Nb3Si4C5Ge2 (Cm)

This crystal was built from Sn3Si4C5Ge2 (Cm; itself made from SiC by substitution) by replacing Sn by Nb.

The geometry is from PBEsol (VASP, 520 eV cutoff) under symmetry constraints. Values from the machine-learned potential MACE-MPA-0 follow a separate relaxation.

Computing times, on virtual CPUs of a shared server
Method | k-points | One run
PBEsol (VASP) | 10×10×3 | 3 min on 8 CPUs
MACE-MPA-0 | n/a | under 1 s on 1 CPU
One run is the wall time to compute the 14-atom cell from scratch, at fixed geometry with those k-points, plus any analysis of its bands, orbitals and charges, which differs between methods.

An atom moved by 1.2 Å as the cell relaxed, so its bonds may not be those that it was built with. The density of states is a broadened average over interpolated bands, and can be 20% or more from the value at the Fermi level itself. The formation energy's elemental references include diamond-cubic C.

The crystal is monoclinic (Cm). Its primitive cell in POSCAR format:
Nb3Si4C5Ge2
1.0
-1.551 -6.1791 -0.3413
1.551 -6.1791 -0.3413
0 0.1732 8.9943
C Si Ge Nb
5 4 2 3
Direct
0.95 0.95 0.0423
0.3208 0.3208 0.24
0.6161 0.6161 0.2401
0.9741 0.9741 0.442
0.4587 0.4587 0.7451
0.4672 0.4672 0.3189
0.9189 0.9189 0.6331
0.4118 0.4118 0.9452
0.0904 0.0904 0.1218
0.1281 0.1281 0.509
0.6153 0.6153 0.8195
0.7718 0.7718 0.3942
0.2669 0.2669 0.7274
0.7598 0.7598 0.0714

Method | Formation energy (eV/atom) | Volume per atom (Å³) | Bulk modulus (GPa) | Density of states within 0.4 eV of E_F (states/eV per atom)
PBEsol | 0.019 | 12.30 | n/a | 0.30
MACE-MPA-0 | 0.045 | 12.68 | 126 | n/a

It has no band gap in PBEsol, and the states at the Fermi level are mainly Nb d.

At 0 K, MACE-MPA-0 finds no imaginary vibration in a supercell of 56 atoms.